Computed properties of ScYBiAlO6 (R3)

This crystal was modelled from ScIn2AlO6 (R3; itself made from In2O3 by substitution) by replacing In by Ga, then replacing 50% of the Ga by Bi in an ordered pattern, then replacing Ga by Y.

How was it computed?
The geometry is from PBE (our DFT code, 420 eV cutoff) under symmetry constraints. Single-point runs followed with the hybrid r2SCAN0 (VASP). Values from the machine-learned potential SevenNet-l3i5 follow a separate relaxation.

Computing times, on virtual CPUs of a shared Intel Xeon (Granite Rapids) server
Method | k-points | One run
PBE (our DFT code) | 6×6×6 | 77 s on 1 CPU
r2SCAN0 (VASP) | 3×3×3 | not given
SevenNet-l3i5 | n/a | 1 s on 1 CPU
One run is the wall time to compute the 10-atom cell from scratch, at fixed geometry with those k-points, plus any analysis of its bands, orbitals and charges, which differs between methods.

The r2SCAN0 k-mesh misses a band edge, which was reached by a step of 0.17 eV along the PBE bands. Spin-orbit coupling is left out of the properties listed below, though the crystal holds Bi.

Where are the atoms?
The crystal is trigonal (R3). Its primitive cell in extended XYZ format, in Å:
10
Lattice="2.7864 1.6088 4.7366 -2.7864 1.6088 4.7366 0 -3.2175 4.7366" pbc="T T T"
O 0.571 1.358 10.571
O 0.891 -1.174 10.571
O -1.462 -0.185 10.571
O 1.717 0.081 8.264
O -0.929 1.447 8.264
O -0.789 -1.528 8.264
Al 0 0 9.226
Sc 0 0 12.199
Bi 0 0 5.25
Y 0 0 2.079

What does the calculation predict?
Band gap (eV): PBE gives 2.65, r2SCAN0 gives 4.63
Formation energy (eV/atom): PBE gives −2.678, SevenNet-l3i5 gives −2.694
Volume per atom (Å³): PBE gives 12.74, SevenNet-l3i5 gives 12.78
Bulk modulus (GPa): PBE gives 146, SevenNet-l3i5 gives 143
Harmonic-mean electron mass (m_e): PBE gives 1.458

In PBE the gap is nearly direct; the valence edge is mainly O p; the conduction edge is mainly Bi p and O p.

What is known of its stability?
At 0 K, PBE finds no imaginary vibration at the zone centre.